Relaxed structures: PdPt3Si4

The amount of Co in PdPt3Si4 was varied, by putting it in place of one Pt atom (site 2 of 2) in cells of 32 and 16 atoms. In each cell the atoms and the lattice relaxed.

Co substituting for Pt (site 2 of 2) in PdPt3Si4 (Amm2), 8.33% Co, relaxed in PBEsol (VASP):
{"group": "Cmm2", "cell": {"a": 6.73, "b": 13.527, "c": 9.866}, "sites": [["Co", "2b", 0, 0.5, 0.0863], ["Pd", "2a", 0, 0, 0.5856], ["Pd", "2b", 0, 0.5, 0.5861], ["Pd", "4e", 0, 0.2481, 0.0861], ["Pt", "2a", 0, 0, 0.0881], ["Pt", "4e", 0, 0.2493, 0.588], ["Pt", "8f", 0.2472, 0.3752, 0.9151], ["Pt", "8f", 0.2474, 0.3762, 0.4132], ["Si", "2a", 0, 0, 0.3329], ["Si", "2a", 0, 0, 0.8321], ["Si", "2b", 0, 0.5, 0.3192], ["Si", "2b", 0, 0.5, 0.8373], ["Si", "4e", 0, 0.2464, 0.3301], ["Si", "4e", 0, 0.2487, 0.834], ["Si", "8f", 0.2345, 0.3816, 0.1667], ["Si", "8f", 0.2481, 0.3747, 0.669]]}

Co substituting for Pt (site 2 of 2) in PdPt3Si4 (Amm2), 16.7% Co, relaxed in PBEsol (VASP):
16
Lattice="-6.6989 0 0 0 0 6.7049 3.3494 4.9245 -3.3525" pbc="T T T"
Si -3.349 3.296 -1.676
Si 0 3.275 -1.676
Pt -1.673 4.086 -0.011
Pt 1.673 4.086 -0.011
Si -5.107 1.653 0.078
Si -1.592 1.653 0.078
Pd -3.349 0.842 1.676
Co 0 0.863 1.676
Si 0 3.165 1.676
Si -3.349 3.265 1.676
Si -5.107 1.653 3.274
Si -1.592 1.653 3.274
Pt -1.673 4.086 3.364
Pt 1.673 4.086 3.364
Pd -3.349 0.871 5.029
Pt 0 0.863 5.029
